Relaxed structures: SnBiSbSe4

Sheets with different numbers of (0001) layers were taken from layered SnBiSbSe4, stacked as in the bulk. Each sheet stands free in vacuum, and its atoms and in-plane lattice relaxed.

A sheet of SnBiSbSe4 (R3m), 1 layer, relaxed in rVV10:
7
Lattice="4.1921 0 0 -2.096 3.6304 0 0 0 23.5883" pbc="T T F"
Se 0 0 6.472
Bi 0 2.42 8.058
Se 2.096 1.21 10.057
Sn 0 0 11.882
Se 0 2.42 13.692
Sb 2.096 1.21 15.609
Se 0 0 17.116

A sheet of SnBiSbSe4 (R3m), 2 layers, relaxed in rVV10:
14
Lattice="4.2035 0 0 -2.1017 3.6403 0 0 0 36.7392" pbc="T T F"
Se 0 0 6.464
Bi 0 2.427 8.041
Se 2.102 1.213 10.039
Sn 0 0 11.852
Se 0 2.427 13.663
Sb 2.102 1.213 15.565
Se 0 0 17.083
Se 0 2.427 19.657
Bi 2.102 1.213 21.253
Se 0 0 23.236
Sn 0 2.427 25.063
Se 2.102 1.213 26.86
Sb 0 0 28.776
Se 0 2.427 30.275
